Relaxed structures: CdAs2

The amount of Pd in CdAs2 was varied, by putting it in place of one As atom in cells of 24 and 6 atoms. In each cell the atoms and the lattice relaxed.

Pd substituting for As in CdAs2 (I4122), 6.25% Pd, relaxed in r2SCAN (our DFT code):
24
Lattice="0 8.039 -4.6637 8.0449 0.01 4.6808 8.0449 -0.01 -4.6808" pbc="T T T"
As 6.014 7.57 -7.554
As 7.544 6.023 -6.423
Cd 3.829 7.844 -5.789
As 6.014 4.475 -5.293
As 10.123 3.57 -5.183
Cd 16.058 8.025 -4.643
As 12.583 6.1 -4.129
As 4.538 5.956 -4.037
Cd 8.013 4.031 -3.523
As 10.123 0.437 -2.999
As 6.048 7.541 -2.948
Cd 11.874 4.212 -2.377
Cd 4.059 3.924 -2.257
As 8.603 1.973 -1.822
As 7.565 6.033 -1.742
Cd 12.104 0.093 -1.245
As 10.044 3.495 -0.567
As 6.048 4.525 -0.536
Cd 8.062 0.018 -0.047
Pd 3.569 2.013 0.589
As 11.599 2.013 0.589
Cd 8.062 4.009 1.226
As 10.044 0.532 1.745
As 8.603 2.054 3.001

Pd substituting for As in CdAs2 (I4122), 6.25% Pd, relaxed in PBEsol (our DFT code):
24
Lattice="0 7.7895 -4.6179 7.9252 0.0395 4.6862 7.9252 -0.0395 -4.6862" pbc="T T T"
As 5.91 7.379 -7.527
As 7.434 5.817 -6.392
Cd 3.785 7.611 -5.76
As 5.91 4.256 -5.258
As 10.01 3.345 -5.089
Cd 15.82 7.739 -4.588
As 12.341 5.943 -4.102
As 4.415 5.731 -3.997
Cd 7.894 3.935 -3.51
As 10.01 0.5 -3.078
As 5.914 7.361 -2.956
Cd 11.711 4.064 -2.339
Cd 3.997 3.747 -2.201
As 8.453 1.952 -1.804
As 7.436 5.857 -1.706
Cd 11.922 0.137 -1.28
As 9.875 3.476 -0.526
As 5.914 4.352 -0.457
Cd 7.932 0.015 -0.061
Pd 3.754 1.962 0.603
As 11.433 1.962 0.603
Cd 7.932 3.91 1.266
As 9.875 0.448 1.732
As 8.453 1.973 3.01

Pd substituting for As in CdAs2 (I4122), 6.25% Pd, relaxed in r2SCAN+D3(BJ) (our DFT code):
24
Lattice="0 7.9357 -4.6451 7.956 0.0102 4.6627 7.956 -0.0102 -4.6627" pbc="T T T"
As 5.944 7.5 -7.514
As 7.472 5.945 -6.398
Cd 3.769 7.732 -5.76
As 5.944 4.391 -5.282
As 10.025 3.531 -5.139
Cd 15.87 7.927 -4.621
As 12.43 6.035 -4.114
As 4.474 5.866 -4.019
Cd 7.914 3.974 -3.512
As 10.025 0.424 -3.012
As 5.977 7.459 -2.945
Cd 11.725 4.169 -2.373
Cd 4.013 3.865 -2.242
As 8.5 1.947 -1.822
As 7.496 5.956 -1.735
Cd 11.969 0.1 -1.247
As 9.927 3.469 -0.561
As 5.977 4.452 -0.526
Cd 7.971 0.02 -0.049
Pd 3.6 1.988 0.587
As 11.481 1.988 0.587
Cd 7.971 3.955 1.224
As 9.927 0.507 1.735
As 8.5 2.028 2.997

Pd substituting for As in CdAs2 (I4122), 6.25% Pd, relaxed in HSE06 (our DFT code):
24
Lattice="0 8.0926 -4.6568 8.0042 0.0122 4.6775 8.0042 -0.0122 -4.6775" pbc="T T T"
As 5.987 7.599 -7.541
As 7.518 6.062 -6.416
Cd 3.784 7.869 -5.79
As 5.987 4.524 -5.292
As 10.093 3.551 -5.141
Cd 15.974 8.074 -4.643
As 12.513 6.143 -4.118
As 4.508 5.993 -4.037
Cd 7.969 4.062 -3.512
As 10.093 0.48 -3.034
As 6.008 7.573 -2.947
Cd 11.788 4.267 -2.365
Cd 4.017 3.968 -2.261
As 8.563 1.982 -1.837
As 7.522 6.074 -1.739
Cd 12.021 0.076 -1.236
As 9.986 3.494 -0.563
As 6.008 4.576 -0.53
Cd 8.017 0.023 -0.058
Pd 3.633 2.028 0.59
As 11.548 2.028 0.59
Cd 8.017 4.032 1.238
As 9.986 0.562 1.743
As 8.563 2.073 3.016

Pd substituting for As in CdAs2 (I4122), 6.25% Pd, relaxed in LDA (SIESTA):
24
Lattice="0 7.5018 -4.5747 7.8843 0.0518 4.6646 7.8843 -0.0518 -4.6646" pbc="T T T"
As 5.858 7.187 -7.467
As 7.384 5.594 -6.346
Cd 3.76 7.33 -5.715
As 5.858 4.001 -5.226
As 9.983 3.257 -5.029
Cd 15.733 7.431 -4.512
As 12.256 5.738 -4.083
As 4.372 5.502 -3.945
Cd 7.849 3.809 -3.516
As 9.983 0.429 -3.09
As 5.868 7.189 -2.96
Cd 11.644 3.91 -2.314
Cd 3.99 3.561 -2.151
As 8.412 1.89 -1.806
As 7.387 5.646 -1.682
Cd 11.874 0.177 -1.303
As 9.811 3.449 -0.515
As 5.868 4.103 -0.404
Cd 7.896 0.016 -0.06
Pd 3.845 1.895 0.606
As 11.36 1.895 0.606
Cd 7.896 3.774 1.271
As 9.811 0.341 1.726
As 8.412 1.9 3.017
